Relaxed structures: MgZnF4

The outermost plane of F on both faces of a (100) film of MgZnF4 was replaced by H, Cl or Br. The film has 24 atoms in its cell. They relaxed, at the in-plane lattice that an earlier step gave it.

A (100) film of MgZnF4, about 13 Å thick ({110} on the underlying tetragonal axes), relaxed in PBE (Quantum ESPRESSO):
24
Lattice="3.1341 0 0 0 6.7252 0 0 0 25.6237" pbc="T T F"
F 1.567 3.363 6.443
Mg 0 3.363 7.546
F 0 1.271 7.66
F 0 5.455 7.66
Zn 1.567 0 7.924
F 1.567 3.363 8.997
F 1.567 0 9.923
Zn 1.567 3.363 11.018
F 0 2.005 11.118
F 0 4.72 11.118
Mg 0 0 11.249
F 1.567 0 12.504
F 1.567 3.363 13.12
Mg 0 3.363 14.374
F 0 1.357 14.506
F 0 5.368 14.506
Zn 1.567 0 14.606
F 1.567 3.363 15.701
F 1.567 0 16.627
Zn 1.567 3.363 17.7
F 0 2.092 17.963
F 0 4.633 17.963
Mg 0 0 18.078
F 1.567 0 19.18

A (100) film of MgZnF4, about 13 Å thick ({110} on the underlying tetragonal axes), with H for the outermost F, relaxed in PBE (Quantum ESPRESSO):
24
Lattice="3.1341 0 0 0 6.7252 0 0 0 25.7327" pbc="T T F"
H 1.567 3.363 6.534
Mg 0 3.363 7.591
F 0 1.268 7.689
F 0 5.457 7.689
Zn 1.567 0 7.976
F 1.567 3.363 9.052
F 1.567 0 9.972
Zn 1.567 3.363 11.072
F 0 2.004 11.174
F 0 4.721 11.174
Mg 0 0 11.305
F 1.567 0 12.557
F 1.567 3.363 13.175
Mg 0 3.363 14.428
F 0 1.359 14.559
F 0 5.366 14.559
Zn 1.567 0 14.66
F 1.567 3.363 15.76
F 1.567 0 16.68
Zn 1.567 3.363 17.757
F 0 2.095 18.044
F 0 4.631 18.044
Mg 0 0 18.142
H 1.567 0 19.199

A (100) film of MgZnF4, about 13 Å thick ({110} on the underlying tetragonal axes), with Cl for the outermost F, relaxed in PBE (Quantum ESPRESSO):
24
Lattice="3.1341 0 0 0 6.7252 0 0 0 25.7327" pbc="T T F"
Cl 1.567 3.363 5.894
Mg 0 3.363 7.643
F 0 1.274 7.815
F 0 5.451 7.815
Zn 1.567 0 7.987
F 1.567 3.363 9.004
F 1.567 0 10.005
Zn 1.567 3.363 11.065
F 0 2.015 11.156
F 0 4.71 11.156
Mg 0 0 11.3
F 1.567 0 12.568
F 1.567 3.363 13.165
Mg 0 3.363 14.433
F 0 1.347 14.577
F 0 5.378 14.577
Zn 1.567 0 14.668
F 1.567 3.363 15.727
F 1.567 0 16.729
Zn 1.567 3.363 17.746
F 0 2.088 17.918
F 0 4.637 17.918
Mg 0 0 18.09
Cl 1.567 0 19.839

A (100) film of MgZnF4, about 13 Å thick ({110} on the underlying tetragonal axes), with Br for the outermost F, relaxed in PBE (Quantum ESPRESSO):
24
Lattice="3.1341 0 0 0 6.7252 0 0 0 25.7327" pbc="T T F"
Br 1.567 3.363 5.688
Mg 0 3.363 7.656
F 0 1.28 7.817
F 0 5.445 7.817
Zn 1.567 0 7.981
F 1.567 3.363 8.986
F 1.567 0 10.001
F 0 2.017 11.147
Zn 1.567 3.363 11.069
F 0 4.709 11.147
Mg 0 0 11.294
F 1.567 0 12.564
F 1.567 3.363 13.169
Mg 0 3.363 14.439
F 0 1.346 14.586
F 0 5.379 14.586
Zn 1.567 0 14.664
F 1.567 3.363 15.732
F 1.567 0 16.746
Zn 1.567 3.363 17.752
F 0 2.083 17.916
F 0 4.642 17.916
Mg 0 0 18.077
Br 1.567 0 20.045
